Computed properties of Ga3Al2PAs4 (Cm)

The starting structure is that of GaAs (F-43m), with 1/5 of the As replaced by P and 2/5 of the Ga replaced by Al in one ordered arrangement.

The geometry is from PBE (VASP, 450 eV cutoff) under symmetry constraints. Single-point runs followed with G0W0@PBE (VASP) and r2SCAN (GPAW). Values from the machine-learned potential PET-OMat-S follow a separate relaxation.

Computing times, on virtual CPUs of a shared server
Method | k-points | One run
PBE (VASP) | 7×7×5 | not given
r2SCAN (GPAW) | 7×7×5 | 11 min on 6 CPUs
HSE06@PBE (GPAW) | 4×4×3 | 7.1 min on 2 CPUs
G0W0@PBE (VASP) | 3×3×2 | not given
PET-OMat-S | n/a | under 1 s on 1 CPU
One run is the wall time to compute the 10-atom cell from scratch, at fixed geometry with those k-points, plus any analysis of its bands, orbitals and charges, which differs between methods.

The G0W0@PBE gap is rough, as its k-mesh is coarse. The formation energy's elemental references include orthorhombic P.

Property | Method and value
Band gap (eV) | PBE gives 0.96, G0W0@PBE gives 1.83, r2SCAN gives 1.49
Formation energy (eV/atom) | PBE gives −0.417, PET-OMat-S gives −0.408
Volume per atom (Å³) | PBE gives 23.06, PET-OMat-S gives 23.09
Bulk modulus (GPa) | PET-OMat-S gives 65
Harmonic-mean electron mass (m_e) | PBE gives 0.068
Harmonic-mean hole mass (m_e) | PBE gives 0.15

In PBE the gap is direct; the valence edge is mainly As p; the conduction edge is mainly Ga s and As s.

At 0 K, PET-OMat-S finds no imaginary vibration in a supercell of 20 atoms.

Monoclinic, Cm (No. 8), with a = 20.915 Å, b = 4.027 Å, c = 5.691 Å, β = 105.8°
Al 2a (0.0035, 0, 0), 2a (0.4001, 0, 0.397)
P 2a (0.0997, 0, 0.850)
Ga 2a (0.8001, 0, 0.797), 2a (0.1963, 0, 0.192), 2a (0.5999, 0, 0.613)
As 2a (0.5013, 0, 0.250), 2a (0.9019, 0, 0.651), 2a (0.2988, 0, 0.049), 2a (0.6985, 0, 0.449)